Computed properties of Sc6GaN7 (I4/mmm)

Sc6GaN7 was built from Sc6InN7 (I4/mmm; itself made from ScN by substitution) by replacing In by Ga.

Structure relaxed by HSE06 in our DFT code. Also run on that structure: the hybrid DD-RSH-CAM (our DFT code). Relaxed separately: r2SCAN (our DFT code) and the machine-learned potential PET-OMAD-S.

Computing times, on virtual CPUs of a shared AMD EPYC server
Method | k-points | One run
HSE06 (our DFT code) | 9×9×9 | 39 s on 16 CPUs
r2SCAN (our DFT code) | 9×9×9 | 85 s on 1 CPU
DD-RSH-CAM (our DFT code) | 5×5×5 | 70 s on 2 CPUs
PET-OMAD-S | n/a | under 1 s on 1 CPU
One run is the wall time to compute the 14-atom cell from scratch, at fixed geometry with those k-points, plus any analysis of its bands, orbitals and charges, which differs between methods. One run of DD-RSH-CAM (our DFT code) leaves out the run for its permittivity.

DD-RSH-CAM is a range-separated dielectric-dependent hybrid on PBE, with full exact exchange at short range and a share 1/ε∞ at long range. Its range is here the published mean, and isn't fitted. By the cell's electronic permittivity in r2SCAN, 1/ε∞ is 10.4%.

The crystal is tetragonal, I4/mmm (No. 139), with a = 3.159 Å, c = 31.073 Å. Its sites are N 4e (0, 0, 0.2863), 4e (0, 0, 0.1415), 4e (0, 0, 0.4313), 2a (0, 0, 0); Sc 4e (0, 0, 0.2138), 4e (0, 0, 0.3586), 4e (0, 0, 0.0685); Ga 2b (0, 0, 1/2). Sc has 6 N at 2.13 to 2.27 Å; Ga has 6 N at 2.13 to 2.23 Å.

Band gap (eV): HSE06 gives 1.04, r2SCAN gives 0.45, DD-RSH-CAM gives 1.22
Formation energy (eV/atom): HSE06 gives −1.786, r2SCAN gives −1.883, PET-OMAD-S gives −1.805
Volume per atom (Å³): HSE06 gives 11.07, r2SCAN gives 11.14, PET-OMAD-S gives 10.93
Bulk modulus (GPa): PET-OMAD-S gives 192
Harmonic-mean electron mass (m_e): r2SCAN gives 0.252
Harmonic-mean hole mass (m_e): r2SCAN gives 0.36
Shear modulus (GPa): PET-OMAD-S gives 156

In HSE06 the gap is nearly direct. Local-orbital LDA in the program CP2K disagrees on the band gap, giving 0.00 eV. N12 typically makes a semiconductor's gap 0.9 eV too narrow. N12 in the program VASP disagrees on the band gap, giving 0.00 eV.

At 0 K, PBEsol in our DFT code finds it unstable, with imaginary vibration at the zone centre (down to 39i cm⁻¹).